Relaxed structures: BaCa3S4

In BaCa3S4 at 2 GPa, every Ca atom was replaced by Sr or Cd. Each began in the structure of BaCa3S4, and the atoms and the lattice relaxed at 2 GPa within its symmetry.

BaCa3S4 (P4/mmm), at 2 GPa, relaxed in BEEF-vdW (VASP):
{"group": "P4/mmm", "cell": {"a": 4.187, "c": 11.703}, "sites": [["Ba", "1a", 0, 0, 0], ["Ca", "1b", 0, 0, 0.5], ["Ca", "2h", 0.5, 0.5, 0.2596], ["S", "1c", 0.5, 0.5, 0], ["S", "1d", 0.5, 0.5, 0.5], ["S", "2g", 0, 0, 0.2632]]}

BaCa3S4 (P4/mmm), at 2 GPa, relaxed in r2SCAN0 (our DFT code):
{"group": "P4/mmm", "cell": {"a": 4.156, "c": 11.625}, "sites": [["Ba", "1a", 0, 0, 0], ["Ca", "1b", 0, 0, 0.5], ["Ca", "2h", 0.5, 0.5, 0.2594], ["S", "1c", 0.5, 0.5, 0], ["S", "1d", 0.5, 0.5, 0.5], ["S", "2g", 0, 0, 0.2631]]}

BaSr3S4 (P4/mmm), at 2 GPa, relaxed in HSE06 (our DFT code):
{"group": "P4/mmm", "cell": {"a": 4.292, "c": 12.11}, "sites": [["Ba", "1a", 0, 0, 0], ["S", "1c", 0.5, 0.5, 0], ["S", "1d", 0.5, 0.5, 0.5], ["S", "2g", 0, 0, 0.2567], ["Sr", "1b", 0, 0, 0.5], ["Sr", "2h", 0.5, 0.5, 0.2544]]}

BaSr3S4 (P4/mmm), at 2 GPa, relaxed in PBEsol (our DFT code):
{"group": "P4/mmm", "cell": {"a": 4.246, "c": 11.98}, "sites": [["Ba", "1a", 0, 0, 0], ["S", "1c", 0.5, 0.5, 0], ["S", "1d", 0.5, 0.5, 0.5], ["S", "2g", 0, 0, 0.2565], ["Sr", "1b", 0, 0, 0.5], ["Sr", "2h", 0.5, 0.5, 0.2541]]}

BaSr3S4 (P4/mmm), at 2 GPa, relaxed in r2SCAN (our DFT code):
{"group": "P4/mmm", "cell": {"a": 4.3, "c": 12.133}, "sites": [["Ba", "1a", 0, 0, 0], ["S", "1c", 0.5, 0.5, 0], ["S", "1d", 0.5, 0.5, 0.5], ["S", "2g", 0, 0, 0.2568], ["Sr", "1b", 0, 0, 0.5], ["Sr", "2h", 0.5, 0.5, 0.2543]]}

BaSr3S4 (P4/mmm), at 2 GPa, relaxed in r2SCAN+SOC (our DFT code):
{"group": "P4/mmm", "cell": {"a": 4.3, "c": 12.132}, "sites": [["Ba", "1a", 0, 0, 0], ["S", "1c", 0.5, 0.5, 0], ["S", "1d", 0.5, 0.5, 0.5], ["S", "2g", 0, 0, 0.2568], ["Sr", "1b", 0, 0, 0.5], ["Sr", "2h", 0.5, 0.5, 0.2543]]}

BaSr3S4 (P4/mmm), at 2 GPa, relaxed in r2SCAN0 (our DFT code):
{"group": "P4/mmm", "cell": {"a": 4.293, "c": 12.114}, "sites": [["Ba", "1a", 0, 0, 0], ["S", "1c", 0.5, 0.5, 0], ["S", "1d", 0.5, 0.5, 0.5], ["S", "2g", 0, 0, 0.2568], ["Sr", "1b", 0, 0, 0.5], ["Sr", "2h", 0.5, 0.5, 0.2543]]}

BaCd3S4 (P4/mmm), at 2 GPa, relaxed in HSE06 (our DFT code):
{"group": "P4/mmm", "cell": {"a": 4.113, "c": 10.947}, "sites": [["Ba", "1a", 0, 0, 0], ["Cd", "1b", 0, 0, 0.5], ["Cd", "2h", 0.5, 0.5, 0.2622], ["S", "1c", 0.5, 0.5, 0], ["S", "1d", 0.5, 0.5, 0.5], ["S", "2g", 0, 0, 0.271]]}

BaCd3S4 (P4/mmm), at 2 GPa, relaxed in PBEsol (our DFT code):
{"group": "P4/mmm", "cell": {"a": 4.068, "c": 10.829}, "sites": [["Ba", "1a", 0, 0, 0], ["Cd", "1b", 0, 0, 0.5], ["Cd", "2h", 0.5, 0.5, 0.2598], ["S", "1c", 0.5, 0.5, 0], ["S", "1d", 0.5, 0.5, 0.5], ["S", "2g", 0, 0, 0.2709]]}

BaCd3S4 (P4/mmm), at 2 GPa, relaxed in r2SCAN (our DFT code):
{"group": "P4/mmm", "cell": {"a": 4.115, "c": 10.967}, "sites": [["Ba", "1a", 0, 0, 0], ["Cd", "1b", 0, 0, 0.5], ["Cd", "2h", 0.5, 0.5, 0.262], ["S", "1c", 0.5, 0.5, 0], ["S", "1d", 0.5, 0.5, 0.5], ["S", "2g", 0, 0, 0.2713]]}

BaCd3S4 (P4/mmm), at 2 GPa, relaxed in BEEF-vdW (VASP):
{"group": "P4/mmm", "cell": {"a": 4.162, "c": 11.115}, "sites": [["Ba", "1a", 0, 0, 0], ["Cd", "1b", 0, 0, 0.5], ["Cd", "2h", 0.5, 0.5, 0.2615], ["S", "1c", 0.5, 0.5, 0], ["S", "1d", 0.5, 0.5, 0.5], ["S", "2g", 0, 0, 0.2705]]}

BaCd3S4 (P4/mmm), at 2 GPa, relaxed in r2SCAN+SOC (our DFT code):
{"group": "P4/mmm", "cell": {"a": 4.115, "c": 10.965}, "sites": [["Ba", "1a", 0, 0, 0], ["Cd", "1b", 0, 0, 0.5], ["Cd", "2h", 0.5, 0.5, 0.262], ["S", "1c", 0.5, 0.5, 0], ["S", "1d", 0.5, 0.5, 0.5], ["S", "2g", 0, 0, 0.2713]]}
